Crystal record: IrCd2Sn2 (Aea2)

IrCd2Sn2 was derived from IrSn4 (Ccce) by making a 1 + 1 superlattice of Sn and Cd (010) planes.

VASP relaxed the cell in PBEsol, with PBE PAW potentials (Cd, Sn_d, Ir), a 450 eV cutoff, Gaussian smearing of 0.1 eV. That geometry also served for the hybrid HSE06 (VASP) and TASK (VASP). A copy was also relaxed with the machine-learned potential PET-OMat-S.

Computing times, on virtual CPUs of a shared Intel Xeon server
Method | k-points | One run
PBEsol (VASP) | 5×6×6 | not given
TASK (VASP) | 5×6×6 | not given
r2SCAN (GPAW) | 5×6×6 | 4.4 min on 8 CPUs
HSE06 (VASP) | 6×6×6 | not given
PET-OMat-S | n/a | under 1 s on 1 CPU
One run is the wall time to compute the 10-atom cell from scratch, at fixed geometry with those k-points, plus any analysis of its bands, orbitals and charges, which differs between methods. HSE06 (VASP) takes its exact exchange from every second k-point along each axis.

HSE06 tends to make a metal's bands too wide and its moments too large, so a GGA is often nearer to measurement. TASK is a meta-GGA for band gaps, whose exchange depends strongly on the kinetic energy density, with LDA correlation. The density of states is a broadened average over interpolated bands, and can be 20% or more from the value at the Fermi level itself.

Property | Method and value
Formation energy (eV/atom) | PBEsol gives −0.003, PET-OMat-S gives −0.022
Volume per atom (Å³) | PBEsol gives 22.94, PET-OMat-S gives 24.15
Bulk modulus (GPa) | PET-OMat-S gives 62
Density of states within 0.4 eV of E_F (states/eV per atom) | PBEsol gives 0.52, HSE06 gives 0.41, TASK gives 0.44

It has no band gap in PBEsol. It has none in HSE06 either.

At 0 K, PET-OMat-S finds no imaginary vibration in a supercell of 80 atoms.

data_IrCd2Sn2
_symmetry_space_group_name_H-M 'Aea2'
_symmetry_Int_Tables_number 41
_cell_length_a 6.29
_cell_length_b 6.266
_cell_length_c 11.642
_cell_angle_alpha 90
_cell_angle_beta 90
_cell_angle_gamma 90
loop_
_atom_site_label
_atom_site_fract_x
_atom_site_fract_y
_atom_site_fract_z
Cd1 0.2419 0.2622 0.367
Sn1 0.1723 0.1722 0.1273
Ir1 0 0 0.5115